Relaxed structures: PdTe2

One point defect at a time was put into PdTe2: Te-on-Pd antisite; H interstitial; O interstitial. The perfect cell has 27 atoms. Its lattice was held, and the atoms relaxed.

A neutral Te-on-Pd antisite in PdTe2 (P-3m1), 27-atom cell, relaxed in PBEsol (VASP):
{"group": "R-3m", "cell": {"a": 12.102, "c": 15.257}, "sites": [["Pd", "6c", 0, 0, 0.3351], ["Pd", "18f", 0, 0.3349, 0], ["Te", "3a", 0, 0, 0], ["Te", "18h", 0.0914, 0.5457, 0.5706], ["Te", "18h", 0.11, 0.22, 0.5738], ["Te", "18h", 0.111, 0.222, 0.246]]}

A neutral H interstitial in PdTe2 (P-3m1), 27-atom cell, relaxed in PBEsol (VASP):
28
Lattice="6.0511 -3.4936 5.0858 0 -6.9872 -5.0858 6.0511 3.4936 -5.0858" pbc="T T T"
Te 1.987 -5.858 -6.53
Te 10.081 -5.842 -6.486
Te 8.104 -2.327 -6.457
Te 6.048 1.143 -6.486
Te 6.049 -5.823 -6.441
Te 4.048 -2.359 -6.441
Pd 6.121 -3.471 -5.1
Te 8.109 -4.683 -3.742
H 5.391 -3.893 -3.667
Te 6.066 -1.144 -3.742
Te 3.75 -4.84 -3.616
Te 6.081 -5.851 -1.38
Te 4.04 -2.317 -1.38
Te 8.07 -2.346 -1.4
Pd 4.055 -7.002 -0.028
Pd 8.055 -7.011 -0.025
Pd 2.031 -3.496 -0.028
Pd 6.059 -3.507 -0.035
Pd 10.089 -3.497 -0.026
Pd 4.023 -0.027 -0.025
Pd 8.083 -0.022 -0.026
Te 6.032 -8.171 1.338
Te 4.053 -4.665 1.341
Te 8.08 -4.657 1.335
Te 2.007 -1.199 1.338
Te 6.074 -1.183 1.335
Te 10.105 -1.171 1.346
Pd 6.051 -3.512 5.05

A neutral O interstitial in PdTe2 (P-3m1), 27-atom cell, relaxed in PBEsol (VASP):
28
Lattice="6.0511 -3.4936 5.0858 0 -6.9872 -5.0858 6.0511 3.4936 -5.0858" pbc="T T T"
O 5.876 -1.822 -7.342
Te 10.003 -5.868 -6.57
Te 2.095 -5.837 -6.542
Te 6.053 1.091 -6.482
Te 6.047 -5.794 -6.408
Te 8.063 -2.394 -6.336
Te 4.071 -2.35 -6.307
Pd 2.053 -3.534 -5.064
Pd 10.055 -3.542 -5.108
Pd 8.064 -0.025 -5.068
Pd 4.046 -0.007 -5.045
Pd 6.061 -3.552 -4.931
Te 4.006 -4.713 -3.666
Te 8.122 -4.725 -3.667
Te 6.064 -1.174 -3.693
Te 6.082 -5.837 -1.382
Te 4.013 -2.366 -1.357
Te 8.089 -2.366 -1.353
Pd 6.056 -3.526 -0.01
Pd 4.032 -0.024 -0.009
Pd 8.071 -0.024 -0.014
Te 6.027 -8.264 0.968
Te 4.035 -4.709 1.342
Te 1.984 -1.163 1.33
Te 6.054 -1.197 1.326
Te 10.12 -1.148 1.335
Te 8.082 -4.709 1.364
Pd 6.046 -3.573 4.905
